Relaxed structures: InGaAl2N4

In InGaAl2N4, one In atom in 4 was replaced by Mg, Sn or Pb. All runs used one cell of 32 atoms, in which the atoms and the lattice relaxed.

Mg substituting for In in InGaAl2N4 (P-42m), 1 in 4, relaxed in PBE (VASP):
{"group": "I-42m", "cell": {"a": 9.144, "c": 9.178}, "sites": [["Al", "16j", 0.0004, 0.2477, 0.2482], ["Ga", "8i", 0.2467, 0.2467, 0.0007], ["In", "2b", 0, 0, 0.5], ["In", "4c", 0, 0.5, 0], ["Mg", "2a", 0, 0, 0], ["N", "8i", 0.1273, 0.1273, 0.1346], ["N", "8i", 0.1328, 0.1328, 0.6371], ["N", "16j", 0.1318, 0.3677, 0.3614]]}

Sn substituting for In in InGaAl2N4 (P-42m), 1 in 4, relaxed in PBE (VASP):
{"group": "I-42m", "cell": {"a": 9.227, "c": 9.212}, "sites": [["Al", "16j", 0.0021, 0.251, 0.7491], ["Ga", "8i", 0.2488, 0.2488, 0.4979], ["In", "2b", 0, 0, 0.5], ["In", "4c", 0, 0.5, 0], ["N", "8i", 0.1288, 0.1288, 0.1355], ["N", "8i", 0.1325, 0.1325, 0.638], ["N", "16j", 0.1313, 0.3674, 0.3608], ["Sn", "2a", 0, 0, 0]]}

Pb substituting for In in InGaAl2N4 (P-42m), 1 in 4, relaxed in PBE (VASP):
{"group": "I-42m", "cell": {"a": 9.251, "c": 9.239}, "sites": [["Al", "16j", 0.0005, 0.2518, 0.7481], ["Ga", "8i", 0.2484, 0.2484, 0.4994], ["In", "2b", 0, 0, 0.5], ["In", "4c", 0, 0.5, 0], ["N", "8i", 0.1312, 0.1312, 0.6384], ["N", "8i", 0.1371, 0.1371, 0.1436], ["N", "16j", 0.1311, 0.3681, 0.8624], ["Pb", "2a", 0, 0, 0]]}
